Relaxed structures from a DFT study of P on Al's site in Y3Al5O12 (Ia-3d)

They can include metastable forms and reference structures, such as a clean host or a free molecule. Learned potentials proposed many of the starting structures, and made any amorphous part.

A periodic cell (Al39O96PY24, charge +1, atomic moments summing to 0.6 μB), relaxed in r2SCAN:
160
Lattice="0 0 -12.0104 0 12.0104 0 12.0104 0 0" pbc="T T T"
Al 8.974 1.489 -11.991
Al 3.011 4.484 -11.996
Al 9.011 7.494 -12.008
Al 3.005 10.5 -11.986
Y 9.007 10.494 -11.996
Al 12 12.006 -12.004
O 5.395 1.781 -11.646
O 6.606 4.214 -11.638
O 0.608 7.782 -11.638
O 11.41 10.22 -11.632
O 7.728 0.353 -11.376
O 4.22 5.626 -11.4
O 10.227 6.366 -11.4
O 1.796 11.65 -11.378
O 9.607 2.618 -10.789
O 2.446 3.311 -10.778
O 8.394 8.626 -10.796
O 3.622 9.331 -10.814
Al 6.008 2.994 -10.508
Y 12.008 2.998 -10.514
Y 5.996 8.927 -10.486
Al 0 8.996 -10.507
O 11.639 0.604 -10.212
O 0.376 5.379 -10.221
O 6.375 6.606 -10.221
O 5.391 11.504 -9.898
O 3.512 1.136 -9.555
O 8.649 4.79 -9.608
O 2.634 7.198 -9.62
O 9.368 10.796 -9.621
O 7.23 2.403 -9.383
O 4.799 3.604 -9.37
O 10.793 8.404 -9.374
O 1.222 9.602 -9.377
Y 7.509 0.007 -9.004
Al 3.022 3.039 -8.976
Al 9.014 3.001 -9.007
Al 1.498 5.996 -9.007
Y 4.507 5.994 -9
Al 7.516 6.005 -9.006
Y 10.513 6.005 -9.006
Al 2.999 8.943 -9.049
Al 9.005 9.006 -9.007
Y 1.457 11.999 -9.011
Al 10.497 12.005 -9.005
P 4.41 0.048 -8.755
O 7.208 9.625 -8.657
O 1.255 2.368 -8.647
O 10.814 3.587 -8.643
O 4.79 8.384 -8.631
O 3.396 10.766 -8.565
O 9.368 1.206 -8.395
O 2.634 4.79 -8.4
O 8.638 7.224 -8.401
O 5.692 0.685 -7.81
O 6.381 5.411 -7.789
O 0.377 6.619 -7.795
O 11.641 11.396 -7.801
Al 0.025 2.99 -7.513
Y 6.044 3.061 -7.5
Al 6.003 9.02 -7.505
Y 12.007 9.002 -7.502
O 3.628 2.655 -7.223
O 8.413 3.379 -7.22
O 2.429 8.675 -7.232
O 9.601 9.385 -7.222
O 1.789 0.349 -6.621
O 10.229 5.638 -6.615
O 4.22 6.38 -6.608
O 7.777 11.642 -6.604
O 11.419 1.779 -6.385
O 0.615 4.215 -6.383
O 6.608 7.81 -6.37
O 5.387 10.253 -6.395
Al 6.019 0.007 -5.958
Al 3.018 1.493 -6.038
Y 9.011 1.504 -6.006
Y 3.005 4.508 -5.986
Al 9.017 4.509 -6
Al 0.002 6.005 -6.007
Al 6.008 6.02 -5.996
Al 3.008 7.519 -6.011
Y 9.01 7.511 -5.998
Y 2.997 10.517 -5.968
Al 8.999 10.511 -6
Al 12.006 12.005 -6.001
O 6.609 1.794 -5.635
O 5.408 4.233 -5.624
O 11.399 7.794 -5.635
O 0.602 10.22 -5.634
O 4.23 0.377 -5.385
O 7.798 5.643 -5.4
O 1.788 6.388 -5.409
O 10.218 11.642 -5.405
O 2.405 2.616 -4.803
O 9.616 3.368 -4.79
O 3.611 8.646 -4.785
O 8.399 9.382 -4.778
Y -0.001 2.999 -4.51
Al 6.003 3.009 -4.5
Y 6.01 9.006 -4.491
Al 12.001 9.008 -4.499
O 0.362 0.6 -4.217
O 11.641 5.4 -4.221
O 5.641 6.625 -4.21
O 6.375 11.397 -4.21
O 8.636 1.211 -3.612
O 3.368 4.794 -3.612
O 9.371 7.222 -3.593
O 2.628 10.8 -3.616
O 4.788 2.4 -3.37
O 7.222 3.608 -3.369
O 1.21 8.408 -3.368
O 10.789 9.62 -3.365
Y 4.496 0.007 -3.021
Al 7.51 0 -3.006
Y 10.501 0 -2.997
Al 3 3.003 -3.015
Al 9.007 2.997 -3
Y 1.497 6.003 -3.006
Al 4.501 6.011 -3.005
Y 7.508 6.006 -2.996
Al 10.508 6 -3
Al 2.996 9.011 -2.996
Al 9.004 9.01 -2.991
Al 1.491 12.009 -3.001
O 10.79 2.386 -2.632
O 1.213 3.595 -2.641
O 7.213 8.433 -2.602
O 4.782 9.631 -2.621
O 2.632 1.208 -2.393
O 9.378 4.782 -2.394
O 3.366 7.222 -2.395
O 8.623 10.797 -2.37
O 6.366 0.607 -1.804
O 5.63 5.395 -1.79
O 11.645 6.601 -1.785
O 0.362 11.413 -1.777
Y 6.002 3.029 -1.508
Al 12.005 2.996 -1.506
Al 5.987 9.031 -1.475
Y 12.008 9.002 -1.497
O 8.388 2.616 -1.209
O 3.602 3.368 -1.221
O 9.614 8.639 -1.203
O 2.392 9.391 -1.211
O 10.194 0.358 -0.573
O 1.788 5.609 -0.593
O 7.795 6.363 -0.604
O 4.218 11.644 -0.578
O 0.602 1.78 -0.369
O 11.403 4.206 -0.367
O 5.407 7.779 -0.372
O 6.525 10.252 -0.272
Al 5.984 0.049 -0.069
Y 2.991 1.491 -0.056
Y 9.01 4.493 -0.001
Al 0.001 5.995 0.001
Al 6.006 5.993 -0.005
Y 3 7.49 -0.028

A periodic cell (Al19O48PY12), relaxed in r2SCAN:
80
Lattice="6.0052 6.0052 -6.0052 6.0052 6.0052 6.0052 6.0052 -6.0052 -6.0052" pbc="T T T"
O 11.657 0.606 -10.222
Al 10.549 -0.003 -9
Al 9.038 2.999 -8.991
O 13.29 2.378 -8.63
O 9.412 1.21 -8.387
Al 12.045 2.985 -7.494
O 8.422 3.355 -7.192
O 7.793 -0.396 -6.597
O 6.614 -4.204 -6.397
O 11.384 1.798 -6.355
O 12.614 4.213 -6.35
Al 9.019 -1.526 -5.981
Al 5.999 -0.048 -5.994
Al 12.007 0.011 -5.98
Y 9.002 1.495 -5.972
Al 9.019 4.502 -5.978
Y 15.038 4.487 -5.983
Al 6.026 6 -5.993
O 6.559 1.736 -5.703
O 10.22 -0.378 -5.381
O 7.81 5.658 -5.399
O 13.846 6.329 -5.396
O 8.488 -2.727 -4.758
O 14.42 2.638 -4.777
O 9.617 3.398 -4.736
Y 6.013 -3.033 -4.51
Al 5.946 2.93 -4.545
Y 11.978 3.006 -4.479
O 11.761 5.65 -4.275
O 6.397 -0.642 -4.223
O 12.361 0.629 -4.176
O 8.637 1.189 -3.634
O 15.424 4.785 -3.599
O 7.165 3.491 -3.455
O 9.635 6.94 -3.499
O 4.758 2.356 -3.376
O 13.255 8.397 -3.382
Y 4.504 -0.018 -3.022
Al 7.515 -0.017 -3.01
Y 10.512 0.027 -2.966
P 10.71 5.781 -3.017
Y 7.543 5.993 -2.96
Y 13.614 6.023 -3.014
Al 9.047 9.039 -2.951
Al 8.923 2.967 -2.943
O 13.209 3.624 -2.654
O 4.829 -2.424 -2.631
O 10.748 2.385 -2.6
O 8.655 -1.214 -2.383
O 2.631 1.21 -2.384
O 8.857 4.617 -2.098
O 11.647 6.604 -1.901
O 6.365 0.57 -1.824
O 5.652 5.4 -1.772
Y 6.041 3.044 -1.533
Al 11.982 3.032 -1.512
Y 12.041 9.034 -1.521
O 8.313 2.454 -1.181
O 3.587 3.378 -1.226
O 9.634 8.623 -1.207
O 4.235 -0.387 -0.604
O 10.26 0.341 -0.589
O 7.744 6.437 -0.522
O 11.399 4.215 -0.351
Al 6.049 0.043 -0.072
Y 3.034 1.476 -0.068
Al 9.046 1.46 0.028
Y 8.937 4.473 0.025
Al 9.014 7.499 0.018
O 5.411 1.817 0.297
O 6.597 4.23 0.398
O 11.409 10.201 0.357
O 10.225 6.35 0.595
O 9.635 2.611 1.231
Al 6.011 2.973 1.489
O 8.641 4.779 2.447
O 4.801 3.571 2.639
Al 7.507 6.003 3.017
Al 9.004 9.003 3.004
O 6.385 5.383 4.227

A periodic cell (Al19O48PY12, charge +2), relaxed in HSE06:
80
Lattice="6.0052 6.0052 -6.0052 6.0052 6.0052 6.0052 6.0052 -6.0052 -6.0052" pbc="T T T"
O 11.661 0.625 -10.198
Al 10.51 0 -9.009
Al 9.01 2.989 -8.985
O 13.278 2.392 -8.634
O 9.359 1.19 -8.384
Al 12.031 3.006 -7.5
O 8.404 3.383 -7.206
O 7.741 -0.376 -6.617
O 6.61 -4.203 -6.387
O 11.436 1.76 -6.398
O 12.563 4.235 -6.314
Al 6.004 -5.981 -5.993
Al 8.988 -1.508 -6.002
Y 9.006 1.495 -6.03
Al 9.021 4.512 -5.991
Y 15.012 4.51 -5.982
Al 5.995 -0.046 -5.919
O 6.558 1.77 -5.698
O 10.206 -0.369 -5.421
O 7.827 5.676 -5.369
O 13.746 6.381 -5.395
O 8.456 -2.694 -4.773
O 14.41 2.622 -4.806
O 9.633 3.351 -4.8
Y 6.007 -3.027 -4.501
Y 12.033 2.894 -4.514
Al 6.026 2.999 -4.512
O 6.379 -0.634 -4.193
O 12.379 0.588 -4.227
O 11.457 5.493 -4.113
O 8.636 1.19 -3.639
O 15.364 4.815 -3.628
O 9.562 7.111 -3.516
O 4.809 2.417 -3.372
O 7.272 3.614 -3.379
O 13.191 8.371 -3.332
Al 9.019 -2.916 -2.957
Y 4.502 0 -3.004
Al 7.507 0.001 -3.003
Y 10.511 0 -3.004
Al 9.019 2.917 -3.049
Al 15.015 3.016 -3.027
Y 7.477 6.005 -3.004
P 10.51 6.004 -3.005
Y 13.544 6.005 -3.003
O 10.798 2.383 -2.651
O 13.192 3.64 -2.675
O 4.809 -2.418 -2.634
O 9.563 4.897 -2.492
O 8.636 -1.189 -2.368
O 2.634 1.223 -2.415
O 11.456 6.517 -1.897
O 6.378 0.634 -1.814
O 5.656 5.38 -1.814
Y 6.007 3.026 -1.507
Al 11.998 3.018 -1.51
Y 12.032 9.116 -1.493
O 8.456 2.694 -1.233
O 3.578 3.395 -1.243
O 9.633 8.659 -1.208
O 4.217 -0.353 -0.62
O 10.206 0.369 -0.586
O 7.827 6.334 -0.638
O 11.386 4.21 -0.35
Al 5.995 0.046 -0.087
Y 2.982 1.511 -0.108
Al 8.988 1.508 -0.004
Al 6.004 5.981 -0.014
Al 9.022 7.499 -0.016
Y 8.987 4.494 0.108
O 5.381 1.796 0.348
O 6.61 4.203 0.38
O 11.435 10.25 0.391
O 10.222 6.358 0.619
O 9.584 2.61 1.241
Al 5.992 2.987 1.508
O 8.639 4.782 2.414
O 4.792 3.622 2.649
Al 7.507 6.005 3.002
O 6.374 5.417 4.225

A periodic cell (Al19O48PY12, charge +1, net moment 1 μB), relaxed in HSE06:
80
Lattice="6.0052 6.0052 -6.0052 6.0052 6.0052 6.0052 6.0052 -6.0052 -6.0052" pbc="T T T"
O 11.654 0.62 -10.209
Al 10.501 0 -9.017
O 13.26 2.404 -8.629
O 9.364 1.205 -8.404
Al 12.024 3.018 -7.494
O 8.416 3.391 -7.221
O 7.784 -0.389 -6.6
O 6.611 -4.199 -6.377
O 11.435 1.767 -6.397
O 12.545 4.244 -6.289
Al 6.005 -5.99 -5.999
Al 9.011 -1.517 -5.997
Al 6.026 -0.002 -5.963
Y 9.013 1.488 -6.043
Al 9.027 4.502 -5.983
Y 15.019 4.497 -5.98
O 6.617 1.791 -5.644
O 10.223 -0.374 -5.411
O 7.816 5.659 -5.382
O 13.741 6.374 -5.385
O 8.454 -2.689 -4.773
O 14.418 2.606 -4.82
O 9.638 3.316 -4.825
Y 6.014 -3.005 -4.506
Y 12.012 2.908 -4.498
Al 6.012 3.003 -4.508
O 6.384 -0.629 -4.212
O 12.377 0.593 -4.223
O 11.403 5.518 -3.907
O 8.647 1.188 -3.626
O 15.371 4.8 -3.628
O 9.518 7.144 -3.539
O 4.797 2.407 -3.373
O 7.235 3.601 -3.375
O 13.234 8.421 -3.378
Al 9.013 2.936 -3.053
Al 3.009 -2.998 -3.003
Al 9.029 -2.956 -2.967
Y 4.504 0.01 -3.028
Al 7.511 -0.004 -3.013
Y 10.511 -0.009 -2.999
Y 7.475 5.998 -3.009
Y 13.511 6.014 -3.013
P 10.428 6.056 -2.754
O 13.212 3.612 -2.676
O 4.811 -2.4 -2.637
O 10.802 2.368 -2.64
O 9.413 4.767 -2.573
O 8.633 -1.204 -2.377
O 2.639 1.214 -2.403
O 6.375 0.618 -1.818
O 5.642 5.388 -1.814
O 11.708 6.69 -1.812
Y 6.007 3.024 -1.513
Al 12.009 3.013 -1.515
Y 12.055 9.068 -1.498
O 8.429 2.66 -1.226
O 3.594 3.374 -1.23
O 9.639 8.673 -1.211
O 4.225 -0.358 -0.593
O 10.201 0.363 -0.58
O 7.807 6.338 -0.624
O 11.397 4.233 -0.389
Al 5.99 0.053 -0.078
Y 3 1.498 -0.064
Al 8.985 1.505 0.004
Y 9.013 4.504 0.032
Al 6.008 5.986 -0.012
Al 9.036 7.486 -0.047
O 5.396 1.793 0.349
O 6.609 4.208 0.361
O 11.425 10.238 0.377
O 10.245 6.372 0.619
O 9.614 2.631 1.215
Al 6.004 2.998 1.498
O 8.652 4.8 2.386
O 4.803 3.616 2.643
Al 7.512 6.006 2.997
Al 9.009 9.009 2.98
O 6.377 5.421 4.22

A periodic cell (Al19O48PY12), relaxed in HSE06:
80
Lattice="6.0052 6.0052 -6.0052 6.0052 6.0052 6.0052 6.0052 -6.0052 -6.0052" pbc="T T T"
O 11.691 0.611 -10.21
Al 10.574 -0.004 -9.004
O 13.273 2.424 -8.623
O 9.414 1.188 -8.393
Al 12.032 2.998 -7.492
O 8.437 3.379 -7.188
O 7.766 -0.363 -6.636
O 6.615 -4.201 -6.398
O 11.416 1.774 -6.377
O 12.561 4.225 -6.309
Al 8.996 -1.496 -6.01
Y 9.008 1.51 -6.001
Al 9.036 4.511 -5.97
Y 15.016 4.496 -5.994
Al 6.017 6.016 -5.977
O 6.562 1.771 -5.72
O 10.201 -0.355 -5.424
O 7.825 5.661 -5.391
O 13.762 6.346 -5.358
O 8.445 -2.668 -4.79
O 14.415 2.634 -4.811
O 9.645 3.361 -4.779
Y 6.016 -3.038 -4.5
Y 11.972 2.937 -4.497
Al 5.975 2.961 -4.539
O 6.389 -0.605 -4.226
O 12.358 0.606 -4.205
O 11.474 5.589 -4.177
O 8.646 1.207 -3.638
O 15.416 4.803 -3.622
O 9.453 7.149 -3.527
O 4.771 2.38 -3.386
O 7.192 3.535 -3.427
P 11.007 6.881 -3.353
O 13.332 8.476 -3.344
Al 3.047 -2.976 -3.001
Al 9 -2.907 -2.971
Y 4.502 0.004 -3.043
Al 7.507 0.02 -3.017
Y 10.504 0.022 -2.982
Al 8.982 2.996 -2.965
Al 15.011 3.006 -3.035
Y 7.619 5.904 -2.957
Y 13.614 5.984 -2.981
O 13.194 3.65 -2.69
O 4.827 -2.409 -2.634
O 10.794 2.376 -2.619
O 8.62 -1.178 -2.362
O 2.615 1.233 -2.418
O 9.176 4.649 -2.245
O 11.524 6.532 -1.878
O 6.359 0.58 -1.822
O 5.681 5.367 -1.79
Y 6.022 3.027 -1.514
Al 11.999 3.035 -1.515
Y 12.075 9.113 -1.521
O 3.551 3.403 -1.255
O 8.332 2.509 -1.189
O 9.632 8.657 -1.218
O 4.203 -0.361 -0.639
O 10.218 0.348 -0.564
O 7.782 6.374 -0.563
O 11.43 4.208 -0.341
Al 5.984 0.025 -0.081
Y 2.965 1.507 -0.124
Y 9.004 4.473 -0.07
Al 8.994 1.473 0.045
Al 6.01 5.964 0.013
Al 11.987 5.971 0.017
Al 9.02 7.496 -0.019
O 5.341 1.805 0.234
O 6.578 4.165 0.405
O 11.418 10.225 0.363
O 10.23 6.366 0.59
O 9.648 2.623 1.213
Al 5.967 2.887 1.552
O 8.672 4.815 2.423
O 4.779 3.723 2.644
Al 7.507 5.999 2.99
O 6.389 5.418 4.232

A periodic cell (Al19O48PY12, charge +1, net moment 1 μB), relaxed in HSE06:
80
Lattice="6.0052 6.0052 -6.0052 6.0052 6.0052 6.0052 6.0052 -6.0052 -6.0052" pbc="T T T"
O 11.655 0.616 -10.2
Al 10.505 0.018 -9.012
O 13.273 2.418 -8.616
O 9.349 1.208 -8.397
Al 12.025 3.014 -7.495
O 8.406 3.378 -7.21
O 7.751 -0.371 -6.622
O 6.611 -4.207 -6.386
O 11.406 1.779 -6.39
O 12.567 4.239 -6.309
Al 8.991 -1.506 -5.997
Al 12.001 -0.007 -6.008
Y 9.014 1.496 -6.035
Al 9.024 4.507 -5.997
Y 15.022 4.511 -5.979
Al 6.023 6.018 -5.977
Al 5.992 -0.059 -5.926
O 6.555 1.756 -5.719
O 10.201 -0.366 -5.4
O 7.829 5.662 -5.395
O 13.755 6.372 -5.39
O 8.456 -2.688 -4.766
O 14.421 2.646 -4.786
O 9.648 3.356 -4.8
Y 5.998 -3.043 -4.49
Y 12.033 2.901 -4.514
Al 6.017 2.976 -4.53
O 6.384 -0.633 -4.2
O 12.37 0.61 -4.21
O 11.472 5.49 -4.111
O 8.644 1.175 -3.66
O 15.365 4.822 -3.623
O 7.292 3.569 -3.455
O 9.565 7.096 -3.525
O 4.811 2.421 -3.374
O 13.186 8.372 -3.333
Al 9.015 2.896 -3.061
Y 4.498 0.005 -3.021
Al 7.509 -0.002 -3.008
Y 10.516 -0.002 -2.998
Al 3.019 3.02 -3.009
P 10.524 6.006 -3.007
Y 13.554 6.008 -3.006
Al 9 -2.919 -2.949
Y 7.482 5.927 -2.916
O 10.801 2.38 -2.653
O 13.191 3.643 -2.675
O 4.802 -2.414 -2.632
O 9.6 4.893 -2.471
O 8.641 -1.185 -2.363
O 2.633 1.225 -2.414
O 11.473 6.531 -1.906
O 6.382 0.619 -1.822
O 5.586 5.407 -1.778
Al 12.004 3.012 -1.51
Y 6.094 3.102 -1.518
Y 12.031 9.116 -1.495
O 8.475 2.608 -1.262
O 3.563 3.396 -1.234
O 9.635 8.662 -1.203
O 4.225 -0.356 -0.615
O 10.224 0.354 -0.578
O 7.791 6.425 -0.585
O 11.407 4.207 -0.359
Al 6.002 0.059 -0.099
Y 2.995 1.509 -0.094
Al 9.006 1.491 0.002
Y 8.922 4.505 -0.003
Al 9.028 7.521 0.009
O 5.395 1.798 0.349
O 6.589 4.227 0.429
O 11.429 10.237 0.385
O 10.224 6.361 0.601
O 9.575 2.62 1.225
Al 5.981 2.987 1.514
O 8.631 4.788 2.415
O 4.779 3.61 2.659
Al 9.005 3.009 3.002
Al 7.507 6.007 3.002
O 6.373 5.411 4.222

A periodic cell (Al19O48PY12, charge +2), relaxed in DD-RSH-CAM:
80
Lattice="6.0052 6.0052 -6.0052 6.0052 6.0052 6.0052 6.0052 -6.0052 -6.0052" pbc="T T T"
O 11.665 0.611 -10.194
Al 10.509 0 -9.009
Al 9.01 2.989 -8.985
O 13.277 2.407 -8.638
O 9.356 1.187 -8.397
Al 12.03 3.005 -7.501
O 8.42 3.383 -7.206
O 7.741 -0.372 -6.603
O 6.595 -4.202 -6.387
O 11.452 1.762 -6.395
O 12.55 4.232 -6.316
Al 6.004 -5.982 -5.993
Al 8.989 -1.507 -6.004
Y 9.005 1.494 -6.034
Al 9.026 4.511 -5.99
Y 15.011 4.511 -5.979
Al 5.995 -0.048 -5.91
O 6.544 1.773 -5.696
O 10.203 -0.366 -5.437
O 7.829 5.674 -5.384
O 13.747 6.377 -5.409
O 8.47 -2.692 -4.776
O 14.425 2.623 -4.807
O 9.616 3.343 -4.801
Y 6.007 -3.029 -4.502
Y 12.038 2.887 -4.513
Al 6.025 3 -4.511
O 6.375 -0.62 -4.189
O 12.377 0.577 -4.224
O 11.449 5.508 -4.104
O 8.639 1.186 -3.624
O 15.36 4.818 -3.615
O 9.571 7.103 -3.502
O 4.811 2.434 -3.369
O 7.271 3.599 -3.375
O 13.189 8.386 -3.334
Al 9.019 2.908 -3.051
Al 9.018 -2.907 -2.956
Y 4.502 0 -3.004
Al 7.507 0.001 -3.003
Y 10.509 0.001 -3.003
Al 15.015 3.016 -3.027
Y 7.485 6.005 -3.003
P 10.51 6.004 -3.005
Y 13.538 6.005 -3.003
O 10.799 2.392 -2.654
O 13.19 3.625 -2.673
O 4.811 -2.435 -2.638
O 9.571 4.905 -2.507
O 8.639 -1.186 -2.383
O 2.636 1.221 -2.426
O 11.448 6.502 -1.905
O 6.375 0.62 -1.818
O 5.66 5.394 -1.818
Y 6.008 3.029 -1.507
Al 11.993 3.019 -1.509
Y 12.038 9.123 -1.494
O 8.47 2.692 -1.23
O 3.562 3.392 -1.241
O 9.616 8.667 -1.206
O 4.215 -0.35 -0.612
O 10.204 0.366 -0.569
O 7.829 6.336 -0.623
O 11.402 4.208 -0.343
Al 5.995 0.047 -0.096
Y 2.976 1.511 -0.115
Al 8.989 1.507 -0.003
Al 6.004 5.981 -0.014
Al 9.026 7.5 -0.018
Y 8.982 4.495 0.115
O 5.397 1.797 0.341
O 6.595 4.202 0.38
O 11.451 10.248 0.388
O 10.221 6.355 0.609
O 9.568 2.613 1.24
Al 5.988 2.986 1.508
O 8.641 4.785 2.425
O 4.793 3.613 2.653
Al 7.507 6.006 3.002
O 6.372 5.428 4.222

A periodic cell (Al19O48PY12, charge +1, net moment 1 μB), relaxed in DD-RSH-CAM:
80
Lattice="6.0052 6.0052 -6.0052 6.0052 6.0052 6.0052 6.0052 -6.0052 -6.0052" pbc="T T T"
O 11.651 0.607 -10.212
Al 10.494 0.007 -9.018
O 13.26 2.416 -8.641
O 9.36 1.209 -8.413
Al 12.026 3.015 -7.504
O 8.432 3.395 -7.224
O 7.79 -0.385 -6.589
O 6.596 -4.197 -6.377
O 11.451 1.778 -6.394
O 12.541 4.246 -6.312
Al 6.004 -5.986 -6.003
Al 9.015 -1.517 -5.995
Al 6.029 0.009 -5.966
Y 9.019 1.493 -6.046
Al 9.036 4.505 -5.986
Y 15.026 4.502 -5.97
O 6.611 1.799 -5.64
O 10.221 -0.367 -5.427
O 7.828 5.668 -5.4
O 13.736 6.367 -5.417
O 8.488 -2.712 -4.779
O 14.422 2.619 -4.814
O 9.613 3.316 -4.827
Y 6.013 -3.006 -4.513
Y 12.003 2.93 -4.493
Al 6.005 3.004 -4.511
O 6.389 -0.619 -4.229
O 12.373 0.591 -4.215
O 11.4 5.423 -3.772
O 8.654 1.194 -3.616
O 15.361 4.81 -3.618
O 4.788 2.428 -3.375
O 7.214 3.582 -3.373
O 9.548 7.093 -3.414
O 13.233 8.431 -3.382
Y 4.498 0.013 -3.063
Al 9 2.944 -3.053
Al 3.009 -2.997 -3.01
Al 9.035 -2.952 -2.954
Al 7.521 -0.006 -3.042
Y 10.516 0.002 -3
Al 15.009 3.008 -3.023
Y 7.477 6.001 -3.018
Y 13.496 6.013 -2.998
O 4.817 -2.415 -2.651
O 13.222 3.582 -2.666
P 10.437 5.995 -2.675
O 10.796 2.391 -2.64
O 9.34 4.76 -2.568
O 8.639 -1.202 -2.415
O 2.649 1.205 -2.411
O 6.377 0.608 -1.862
O 5.642 5.409 -1.819
O 11.701 6.732 -1.787
Y 5.999 3.046 -1.518
Al 12.008 3.013 -1.517
Y 12.059 9.067 -1.503
O 8.424 2.653 -1.219
O 3.585 3.375 -1.228
O 9.612 8.682 -1.195
O 4.243 -0.36 -0.58
O 10.197 0.364 -0.57
O 7.807 6.345 -0.604
O 11.412 4.236 -0.395
Al 6.027 0.06 -0.179
Y 3.011 1.49 -0.083
Al 8.983 1.505 0.001
Y 9.016 4.507 0.015
Al 6.009 5.993 -0.01
Al 9.029 7.493 -0.032
O 5.424 1.773 0.341
O 6.586 4.208 0.357
O 11.443 10.241 0.372
O 10.242 6.38 0.621
O 9.596 2.634 1.208
Al 6.004 2.988 1.493
O 8.651 4.805 2.39
O 4.808 3.593 2.644
Al 7.513 6.008 2.995
O 6.376 5.436 4.214

A periodic cell (Al19O48PY12), relaxed in DD-RSH-CAM:
80
Lattice="6.0052 6.0052 -6.0052 6.0052 6.0052 6.0052 6.0052 -6.0052 -6.0052" pbc="T T T"
O 11.691 0.596 -10.208
Al 10.569 -0.005 -9.005
O 13.266 2.447 -8.631
O 9.406 1.182 -8.407
Al 12.029 3.004 -7.496
O 8.451 3.376 -7.181
O 7.771 -0.361 -6.622
O 6.603 -4.198 -6.393
O 11.434 1.778 -6.38
O 12.544 4.221 -6.304
Al 9 -1.499 -6.01
Al 5.985 -0.033 -5.983
Y 9.015 1.511 -5.999
Al 9.04 4.513 -5.969
Y 15.019 4.497 -5.995
Al 6.017 6.014 -5.975
O 6.553 1.771 -5.724
O 10.2 -0.353 -5.443
O 7.829 5.664 -5.401
O 13.767 6.339 -5.368
O 8.461 -2.671 -4.791
O 14.433 2.633 -4.811
O 9.634 3.361 -4.778
Y 6.011 -3.038 -4.499
Y 11.973 2.925 -4.499
Al 5.972 2.956 -4.542
O 6.385 -0.588 -4.224
O 12.358 0.592 -4.203
O 11.487 5.626 -4.175
O 8.647 1.2 -3.625
O 15.415 4.8 -3.612
O 9.465 7.142 -3.499
O 4.772 2.387 -3.387
O 7.184 3.511 -3.43
P 11.005 6.889 -3.352
O 13.332 8.501 -3.343
Al 3.043 -2.973 -3.003
Al 8.993 -2.893 -2.964
Y 4.499 0.006 -3.043
Al 7.502 0.021 -3.015
Y 10.506 0.021 -2.977
Al 8.972 2.983 -2.96
Y 7.622 5.902 -2.964
Y 13.615 5.972 -2.981
O 13.192 3.633 -2.696
O 4.824 -2.423 -2.64
O 10.797 2.391 -2.618
O 8.62 -1.169 -2.376
O 2.616 1.232 -2.428
O 9.142 4.624 -2.241
O 11.534 6.544 -1.899
O 6.354 0.562 -1.822
O 5.686 5.381 -1.8
Y 6.028 3.029 -1.513
Al 12.002 3.034 -1.515
Y 12.085 9.122 -1.522
O 3.535 3.399 -1.255
O 8.338 2.494 -1.18
O 9.611 8.664 -1.215
O 4.2 -0.356 -0.626
O 7.788 6.37 -0.552
O 10.218 0.344 -0.547
O 11.446 4.211 -0.346
Al 5.981 0.027 -0.083
Y 2.966 1.508 -0.134
Y 8.999 4.468 -0.069
Al 6.012 5.962 0.008
Al 9.021 7.495 -0.021
Al 8.995 1.467 0.05
O 5.359 1.809 0.225
O 6.559 4.164 0.403
O 11.434 10.222 0.363
O 10.23 6.361 0.57
O 9.637 2.626 1.209
Al 5.959 2.888 1.558
O 8.678 4.822 2.44
O 4.776 3.727 2.655
Al 7.51 5.999 2.991
Al 9.011 9.008 2.97
O 6.391 5.432 4.232

A periodic cell (Al19O48PY12, charge +1, net moment 1 μB), relaxed in DD-RSH-CAM:
80
Lattice="6.0052 6.0052 -6.0052 6.0052 6.0052 6.0052 6.0052 -6.0052 -6.0052" pbc="T T T"
O 11.662 0.601 -10.194
Al 9.023 -2.983 -9.014
Al 10.506 0.018 -9.012
O 13.269 2.441 -8.622
O 9.345 1.205 -8.413
Al 12.023 3.014 -7.495
O 8.421 3.379 -7.208
O 7.753 -0.366 -6.609
O 6.597 -4.209 -6.388
O 11.418 1.783 -6.385
O 12.554 4.235 -6.309
Al 8.989 -1.505 -5.997
Al 11.998 -0.006 -6.006
Y 9.01 1.496 -6.038
Al 9.029 4.508 -5.995
Y 15.019 4.513 -5.976
Al 6.022 6.016 -5.976
Al 5.993 -0.06 -5.921
O 6.537 1.758 -5.717
O 10.196 -0.362 -5.414
O 7.831 5.663 -5.416
O 13.76 6.37 -5.404
O 8.471 -2.689 -4.767
O 14.439 2.646 -4.787
O 9.633 3.347 -4.803
Y 5.998 -3.047 -4.498
Y 12.037 2.902 -4.51
Al 6.016 2.975 -4.527
O 6.379 -0.618 -4.199
O 12.365 0.601 -4.206
O 11.468 5.507 -4.103
O 8.647 1.17 -3.649
O 15.362 4.827 -3.61
O 7.29 3.551 -3.451
O 9.574 7.089 -3.508
O 4.812 2.439 -3.371
O 13.183 8.388 -3.336
Al 9.015 2.885 -3.064
Y 4.502 0.007 -3.022
Al 7.51 -0.004 -3.01
Y 10.509 -0.002 -2.998
P 10.526 6.007 -3.007
Y 13.544 6.009 -3.005
Al 9.001 -2.91 -2.946
Y 7.499 5.922 -2.909
O 10.803 2.387 -2.657
O 13.188 3.629 -2.674
O 4.805 -2.431 -2.639
O 9.613 4.901 -2.484
O 8.644 -1.181 -2.377
O 2.636 1.222 -2.425
O 11.468 6.517 -1.916
O 6.381 0.596 -1.826
O 5.591 5.421 -1.782
Al 12.001 3.013 -1.51
Y 6.099 3.101 -1.514
Y 12.038 9.116 -1.498
O 8.486 2.604 -1.263
O 3.54 3.395 -1.232
O 9.618 8.669 -1.198
O 4.225 -0.352 -0.607
O 10.22 0.351 -0.559
O 7.79 6.426 -0.567
O 11.428 4.206 -0.353
Al 6.005 0.059 -0.107
Y 2.994 1.509 -0.098
Al 9.007 1.494 0.002
Y 8.916 4.501 -0.004
Al 9.03 7.518 0.008
O 5.413 1.798 0.343
O 6.575 4.228 0.431
O 11.445 10.232 0.383
O 10.222 6.356 0.591
O 9.56 2.623 1.224
Al 5.976 2.986 1.512
O 8.633 4.794 2.432
O 4.781 3.601 2.663
Al 9.003 3.01 3.002
Al 7.505 6.008 3.003
O 6.368 5.42 4.217
